Relaxed structures from a DFT study of B on Sb's site in AlSb (F-43m)

They can include metastable forms, forms that only their symmetry keeps from distorting, and reference structures, such as a clean host or a free molecule. Many lattices were held, and may come from another functional.

A supercell with the defect (32 Al, 1 B and 31 Sb atoms, charge -2), relaxed in r2SCAN:
64
Lattice="0 12.3673 0 -12.3673 0 0 0 0 12.3673" pbc="T T T"
Al -6.22 -0.001 0.005
Al -3.055 3.087 0.003
Al -12.366 6.148 0.003
Al -6.221 6.141 0.024
Al -9.277 9.305 0.001
Al -3.054 9.314 0.023
Al -12.05 0.316 0.317
Al -9.592 2.773 0.316
B -10.821 1.545 1.545
Sb -4.637 1.544 1.546
Sb -7.814 4.553 1.513
Sb -10.821 7.727 1.546
Sb -4.638 7.728 1.547
Sb -1.459 10.901 1.512
Sb -1.462 4.553 1.581
Sb -7.816 10.899 1.581
Al -9.593 0.315 2.773
Al -12.05 2.773 2.773
Al -3.055 0 3.088
Al -6.218 3.088 3.088
Al -9.277 6.149 3.089
Al -3.055 6.142 3.07
Al -12.366 9.304 3.089
Al -6.222 9.313 3.072
Sb -10.787 10.899 4.55
Sb -7.813 1.512 4.553
Sb -1.462 1.579 4.553
Sb -10.855 4.554 4.55
Sb -4.635 4.623 4.627
Sb -7.739 7.729 4.628
Sb -1.536 7.721 4.627
Sb -4.639 10.831 4.628
Al -12.363 -0.001 6.146
Al -6.223 0.022 6.143
Al -9.278 3.089 6.147
Al -3.053 3.067 6.144
Al -12.343 6.142 6.145
Al -9.296 9.313 6.145
Al -6.187 6.176 6.18
Al -3.085 9.279 6.18
Sb -10.821 1.544 7.728
Sb -4.637 1.544 7.729
Sb -7.737 4.621 7.733
Sb -1.535 4.624 7.724
Sb -10.82 7.728 7.73
Sb -4.637 7.728 7.731
Sb -7.739 10.833 7.728
Sb -1.534 10.832 7.734
Al -9.279 0.001 9.311
Al -3.054 0.02 9.314
Al -12.364 3.089 9.309
Al -6.22 3.066 9.315
Al -9.295 6.141 9.313
Al -3.085 6.177 9.281
Al -12.345 9.312 9.316
Al -6.189 9.279 9.282
Sb -4.639 4.624 10.833
Sb -7.738 7.721 10.833
Sb -1.536 7.732 10.834
Sb -4.635 10.832 10.834
Sb -1.462 1.511 10.902
Sb -7.812 1.577 10.904
Sb -10.788 4.554 10.906
Sb -10.854 10.902 10.907

A supercell with the defect (108 Al, 1 B and 107 Sb atoms, charge -2), relaxed in r2SCAN:
216
Lattice="0 18.5509 0 -18.5509 0 0 0 0 18.5509" pbc="T T T"
Al -6.169 0.013 0.012
Al -9.296 3.082 0.011
Al -3.036 3.097 -0.001
Al -12.433 6.125 0.032
Al -6.175 6.17 0
Al -15.469 9.266 0.011
Al -9.284 9.26 0.005
Al -18.548 12.387 0.012
Al -12.374 12.379 0.006
Al -6.172 12.381 0.004
Al -15.458 15.511 -0.001
Al -9.285 15.472 0.011
Al -3.032 15.526 0.026
Al -12.424 18.549 0
Al -18.225 0.325 0.321
Al -15.786 2.77 0.326
B -17.007 1.546 1.547
Sb -10.855 1.545 1.546
Sb -4.605 1.546 1.543
Sb -14.012 4.546 1.515
Sb -7.728 4.623 1.542
Sb -17.007 7.703 1.543
Sb -10.846 7.703 1.538
Sb -4.613 7.702 1.548
Sb -13.915 10.822 1.548
Sb -7.729 10.822 1.546
Sb -1.544 10.821 1.544
Sb -17.004 13.942 1.547
Sb -4.613 13.944 1.536
Sb -1.447 17.099 1.508
Sb -1.449 4.549 1.581
Sb -10.847 13.941 1.56
Sb -7.731 17.02 1.55
Sb -14.011 17.098 1.582
Al -15.781 0.327 2.765
Al -18.224 2.775 2.765
Al -9.295 0.012 3.083
Al -3.033 0.001 3.09
Al -12.421 3.095 3.092
Al -6.165 3.08 3.078
Al -15.459 6.138 3.092
Al -3.03 6.126 3.061
Al -9.282 6.17 3.083
Al -18.541 9.264 3.079
Al -12.37 9.269 3.092
Al -6.171 9.261 3.082
Al -15.462 12.386 3.082
Al -9.284 12.382 3.091
Al -3.084 12.379 3.086
Al -12.429 15.524 3.068
Al -6.174 15.472 3.087
Al 0 15.511 3.092
Sb -14.011 1.515 4.541
Sb -1.446 1.586 4.538
Sb -17.04 4.549 4.541
Sb -16.967 17.1 4.537
Sb -7.725 1.542 4.624
Sb -10.832 4.624 4.623
Sb -4.616 4.627 4.621
Sb -13.919 7.716 4.626
Sb -7.727 7.717 4.626
Sb -1.536 7.714 4.624
Sb -16.998 10.82 4.626
Sb -10.822 10.823 4.638
Sb -4.632 10.821 4.626
Sb -13.919 13.935 4.634
Sb -7.728 13.929 4.636
Sb -1.533 13.925 4.625
Sb -10.842 17.019 4.63
Sb -4.617 17.013 4.623
Al -12.434 0.029 6.121
Al 0.001 -0.001 6.125
Al -15.461 3.095 6.129
Al -3.026 3.067 6.116
Al -18.523 6.127 6.119
Al -15.487 15.523 6.121
Al -6.168 0.001 6.168
Al -9.282 3.083 6.167
Al -12.372 6.172 6.173
Al -6.172 6.166 6.166
Al -15.455 9.268 6.174
Al -9.273 9.267 6.178
Al -3.08 9.266 6.167
Al -18.541 12.377 6.171
Al -12.373 12.382 6.178
Al -6.182 12.368 6.176
Al -9.285 15.48 6.176
Al -3.084 15.46 6.177
Sb -17.005 1.544 7.699
Sb -10.85 1.54 7.699
Sb -4.604 1.55 7.696
Sb -13.923 4.625 7.713
Sb -7.726 4.623 7.716
Sb -1.532 4.628 7.706
Sb -17.009 7.705 7.701
Sb -10.822 7.715 7.724
Sb -4.631 7.719 7.717
Sb -13.913 10.822 7.728
Sb -7.729 10.819 7.727
Sb -1.536 10.82 7.717
Sb -16.995 13.942 7.705
Sb -10.825 13.929 7.732
Sb -4.636 13.914 7.729
Sb -13.926 17.016 7.712
Sb -7.727 17.02 7.725
Sb -1.531 17.012 7.711
Al -15.467 0.013 9.261
Al -9.289 0.011 9.262
Al -3.078 0 9.26
Al -18.542 3.08 9.257
Al -12.377 3.087 9.264
Al -6.169 3.077 9.256
Al -15.462 6.171 9.263
Al -9.277 6.164 9.27
Al -3.079 6.167 9.258
Al -18.542 9.264 9.261
Al -12.369 9.266 9.274
Al -6.179 9.266 9.27
Al -15.461 12.383 9.266
Al -9.278 12.371 9.273
Al -3.081 12.369 9.273
Al -18.544 15.473 9.268
Al -12.38 15.48 9.271
Al -6.181 15.469 9.275
Sb -13.917 1.546 10.823
Sb -7.729 1.546 10.822
Sb -1.538 1.543 10.818
Sb -17.003 4.623 10.818
Sb -10.828 4.622 10.825
Sb -4.63 4.623 10.812
Sb -13.918 7.715 10.822
Sb -7.731 7.715 10.817
Sb -1.537 7.717 10.813
Sb -17.004 10.822 10.822
Sb -10.824 10.818 10.822
Sb -4.635 10.82 10.819
Sb -13.919 13.927 10.827
Sb -7.729 13.917 10.822
Sb -1.541 13.928 10.823
Sb -17.005 17.02 10.826
Sb -10.827 17.02 10.826
Sb -4.632 17.02 10.823
Al -18.543 0.013 12.385
Al -12.38 0.002 12.383
Al -6.171 0.011 12.384
Al -15.467 3.081 12.384
Al -9.291 3.076 12.383
Al -3.082 3.086 12.373
Al -18.545 6.171 12.373
Al -12.38 6.165 12.38
Al -6.185 6.164 12.362
Al -15.463 9.261 12.38
Al -9.279 9.265 12.37
Al -3.086 9.267 12.363
Al -18.548 12.381 12.378
Al -12.375 12.367 12.371
Al -6.179 12.372 12.371
Al -15.466 15.472 12.381
Al -9.276 15.468 12.37
Al -3.083 15.478 12.378
Sb -17.005 1.546 13.945
Sb -4.609 1.541 13.945
Sb -10.854 1.55 13.948
Sb -13.928 4.63 13.938
Sb -7.733 4.622 13.921
Sb -1.535 4.625 13.923
Sb -17.001 7.704 13.94
Sb -10.829 7.72 13.922
Sb -4.638 7.716 13.906
Sb -13.922 10.82 13.927
Sb -7.73 10.819 13.914
Sb -1.545 10.822 13.915
Sb -17.017 13.94 13.942
Sb -10.822 13.914 13.916
Sb -4.637 13.927 13.92
Sb -13.925 17.013 13.934
Sb -7.733 17.018 13.925
Sb -1.538 17.018 13.934
Al -15.459 -0.001 15.514
Al -9.289 0.004 15.476
Al -3.028 0.031 15.524
Al -12.433 3.067 15.527
Al -6.177 3.085 15.472
Al 0 3.096 15.511
Al -15.489 6.127 15.525
Al -9.289 6.165 15.471
Al -3.089 6.173 15.458
Al -12.378 9.265 15.476
Al -6.183 9.266 15.459
Al -0.001 9.27 15.467
Al -15.466 12.378 15.473
Al -9.275 12.369 15.467
Al -3.084 12.38 15.467
Al -18.527 15.522 15.521
Al -12.371 15.462 15.466
Al -6.177 15.478 15.475
Sb -7.734 1.547 17.019
Sb -10.845 4.63 17.022
Sb -4.625 4.625 17.014
Sb -13.924 7.714 17.019
Sb -7.731 7.715 17.008
Sb -1.541 7.713 17.008
Sb -17.012 10.824 17.018
Sb -10.826 10.821 17.017
Sb -4.636 10.821 17.005
Sb -13.923 13.926 17.018
Sb -7.732 13.926 17.015
Sb -1.542 13.935 17.014
Sb -10.838 17.013 17.022
Sb -4.621 17.021 17.016
Sb -1.448 1.515 17.102
Sb -14.012 1.581 17.104
Sb -16.972 4.546 17.103
Sb -17.04 17.098 17.101
Al -0.004 6.137 18.546
Al -3.086 9.266 18.547

A supercell with the defect (32 Al, 1 B and 31 Sb atoms, charge -2), relaxed in HSE06 with r2SCAN's correction to the forces for the k-mesh:
64
Lattice="0 12.3073 0 -12.3073 0 0 0 0 12.3073" pbc="T T T"
Al -6.188 0.002 0
Al -12.305 6.12 0.002
Al -6.19 6.116 0.02
Al -9.231 9.264 0
Al -3.039 9.269 0.021
Al -11.996 0.311 0.31
Al -9.539 2.767 0.309
B -10.768 1.539 1.538
Sb -4.615 1.541 1.533
Sb -7.772 4.534 1.504
Sb -10.769 7.693 1.537
Sb -4.616 7.692 1.538
Sb -1.458 10.85 1.505
Sb -1.458 4.534 1.572
Sb -7.773 10.849 1.571
Al -9.54 0.31 2.765
Al -11.997 2.766 2.767
Al -3.044 0.004 3.072
Al -6.186 3.075 3.073
Al -9.232 6.12 3.073
Al -3.04 6.116 3.054
Al -12.306 9.264 3.074
Al -6.192 9.268 3.055
Sb -7.772 1.504 4.533
Sb -1.459 1.571 4.534
Sb -10.802 4.535 4.534
Sb -10.736 10.849 4.533
Sb -4.612 4.606 4.606
Sb -7.701 7.693 4.606
Sb -1.53 7.687 4.607
Sb -4.617 10.777 4.605
Al -12.306 0.001 6.118
Al -6.19 0.021 6.114
Al -9.229 3.077 6.116
Al -3.038 3.056 6.115
Al -12.284 6.116 6.115
Al -6.157 6.15 6.149
Al -3.071 9.236 6.148
Al -9.252 9.268 6.115
Sb -10.769 1.541 7.686
Sb -4.615 1.538 7.691
Sb -7.699 4.605 7.696
Sb -1.53 4.607 7.688
Sb -10.769 7.693 7.692
Sb -4.615 7.694 7.692
Sb -7.701 10.778 7.688
Sb -1.529 10.777 7.697
Al -3.072 6.151 9.233
Al -6.158 9.236 9.234
Al -9.234 0.004 9.261
Al -3.038 0.023 9.267
Al -12.304 3.076 9.262
Al -6.19 3.055 9.268
Al -9.251 6.116 9.267
Al -12.284 9.268 9.269
Sb -1.455 1.505 10.848
Sb -7.773 1.572 10.848
Sb -10.735 4.535 10.849
Sb -4.617 4.607 10.776
Sb -7.7 7.688 10.777
Sb -1.53 7.694 10.779
Sb -4.612 10.778 10.778
Sb -10.802 10.85 10.85
Al -3.04 3.076 12.305

A supercell with the defect (32 Al, 1 B and 31 Sb atoms, charge -2), relaxed in PBEsol with r2SCAN's correction to the forces for the k-mesh:
64
Lattice="0 12.3379 0 -12.3379 0 0 0 0 12.3379" pbc="T T T"
Al -6.206 0.003 0.003
Al -3.048 3.082 0.003
Al -12.335 6.132 0.003
Al -6.209 6.129 0.023
Al -9.256 9.29 0.003
Al -3.045 9.293 0.023
Al -12.02 0.318 0.318
Al -9.571 2.766 0.318
B -10.796 1.542 1.542
Sb -4.627 1.542 1.542
Sb -7.8 4.538 1.502
Sb -10.796 7.711 1.542
Sb -4.627 7.711 1.542
Sb -1.454 10.884 1.502
Sb -1.454 4.538 1.583
Sb -7.8 10.884 1.583
Al -9.571 0.318 2.766
Al -12.02 2.766 2.766
Al -3.048 0.003 3.082
Al -6.206 3.082 3.082
Al -9.256 6.132 3.082
Al -3.045 6.129 3.061
Al -12.335 9.29 3.082
Al -6.209 9.293 3.061
Sb -7.8 1.502 4.538
Sb -1.454 1.583 4.538
Sb -10.836 4.538 4.538
Sb -10.755 10.884 4.538
Sb -4.624 4.615 4.616
Sb -7.723 7.714 4.616
Sb -1.531 7.708 4.616
Sb -4.63 10.807 4.616
Al -12.335 0.003 6.132
Al -6.209 0.023 6.129
Al -9.256 3.082 6.132
Al -3.045 3.061 6.129
Al -12.314 6.129 6.129
Al -9.277 9.293 6.129
Al -6.174 6.164 6.163
Al -3.079 9.259 6.163
Sb -10.796 1.542 7.711
Sb -4.627 1.542 7.711
Sb -7.723 4.615 7.714
Sb -1.531 4.615 7.708
Sb -10.796 7.711 7.711
Sb -4.627 7.711 7.711
Sb -7.723 10.807 7.708
Sb -1.531 10.807 7.714
Al -9.256 0.003 9.29
Al -3.045 0.023 9.293
Al -12.335 3.082 9.29
Al -6.209 3.061 9.293
Al -9.277 6.129 9.293
Al -3.079 6.164 9.259
Al -12.314 9.293 9.293
Al -6.174 9.259 9.259
Sb -4.63 4.615 10.807
Sb -7.723 7.708 10.807
Sb -1.531 7.714 10.807
Sb -4.624 10.807 10.807
Sb -1.454 1.502 10.884
Sb -7.8 1.583 10.884
Sb -10.755 4.538 10.884
Sb -10.836 10.884 10.884
